Monoclinic Pt2NiCuAl6 from first principles

The starting structure is that of Pt2Al3 (P-3m1), with 1/4 of the Pt replaced by Cu and 1/4 of the Pt replaced by Ni in one ordered arrangement.

How was it computed?
Structure relaxed by r2SCAN in our DFT code. Relaxed separately: PBEsol (our DFT code) and the machine-learned potential SevenNet-0.

Computing times, on virtual CPUs of a shared AMD EPYC server
Method | k-points | One run
r2SCAN (our DFT code) | 8×8×8 | 2.6 min on 1 CPU
r2SCAN (VASP) | 8×8×8 | not given
PBEsol (our DFT code) | 8×8×8 | 2 min on 1 CPU
r2SCAN+rVV10 (our DFT code) | 8×8×8 | 1.8 min on 1 CPU
HSE06 (our DFT code) | 8×8×8 | 82 s on 12 CPUs
SevenNet-0 | n/a | under 1 s on 1 CPU
One run is the wall time to compute the 10-atom cell from scratch, at fixed geometry with those k-points, plus any analysis of its bands, orbitals and charges, which differs between methods.

The properties listed below are for a state with no moment on Ni. The density of states is a broadened average over interpolated bands, and can be 20% or more from the value at the Fermi level itself.

Where are the atoms?
The crystal is monoclinic (Cm). Its primitive cell in POSCAR format:
Pt2NiCuAl6
1.0
0 4.1554 0
2.0395 2.0777 5.8325
6.2056 2.0777 -0.072
Al Ni Cu Pt
6 1 1 2
Direct
0.9928 0.0141 0.0003
0.6848 0.6507 0.9797
0.3234 0.3475 0.0057
0.4873 0.5061 0.5193
0.175 0.1587 0.4912
0.8277 0.8326 0.512
0.9244 0.4122 0.739
0.0781 0.5853 0.2585
0.4257 0.9022 0.2464
0.5809 0.0904 0.7478

What does the calculation predict?
Property | Method and value
Formation energy (eV/atom) | r2SCAN gives −0.765, PBEsol gives −0.708, SevenNet-0 gives −0.717
Volume per atom (Å³) | r2SCAN gives 15.10, PBEsol gives 15.04, SevenNet-0 gives 15.43
Bulk modulus (GPa) | PBEsol gives 146, SevenNet-0 gives 123
Density of states at E_F (states/eV per atom) | r2SCAN gives 0.20, PBEsol gives 0.21
Shear modulus (GPa) | PBEsol gives 82, SevenNet-0 gives 33

It has no band gap in r2SCAN. It has none in HSE06 either. The force field EAM has no result, as its cell changes shape by over a third as it relaxes.

What is known of its stability?
At 0 K, PBEsol finds no imaginary vibration at the zone centre.